Computed properties of CdNi2O4 (I41/a)

This crystal was modelled from ZnNi2O4 (I41/a) by replacing Zn by Cd, then relaxing it anew from a structure of space group I41/a.

How was it computed?
Structure relaxed by PBEsol in the program VASP. Relaxed separately: the machine-learned potential PET-OMat-S.

Computing times, on virtual CPUs of a shared server
Method | k-points | One run
PBEsol (VASP) | 7×7×7 | 3.1 min on 6 CPUs
PET-OMat-S | n/a | under 1 s on 1 CPU
One run is the wall time to compute the 14-atom cell from scratch, at fixed geometry with those k-points, plus any analysis of its bands, orbitals and charges, which differs between methods.

The density of states is a broadened average over interpolated bands, and can be 20% or more from the value at the Fermi level itself. PBEsol often misses the gap of magnetic compounds like this one. Bulk CdNi2O4 (I41/a) was computed with parallel spins. At its relaxed geometry under PBEsol, one antiparallel start ends within 15 meV per magnetic atom, so the true order is left open.

Where are the atoms?
{"space_group": "I41/a (No. 88, origin choice 1)", "abc_angstrom": [6.063, 6.063, 8.241], "angles": [90, 90, 90], "sites": [["O", "16f", 0.2904, 0.0247, 0.1467], ["Ni", "8d", 0.25, 0, 0.375], ["Cd", "4a", 0, 0, 0]]}

What does the calculation predict?
Property | PBEsol | PET-OMat-S
Formation energy (eV/atom) | −0.912 | n/a
Spin moment per atom (μB) | 0.28 | n/a
Volume per atom (Å³) | 10.82 | 11.45
Bulk modulus (GPa) | n/a | 128
Density of states within 0.4 eV of E_F (states/eV per atom) | 0.37 | n/a

It has no band gap in PBEsol, and the states at the Fermi level are mainly Ni d and O p.

What is known of its stability?
At 0 K, PET-OMat-S finds no imaginary vibration at the zone centre.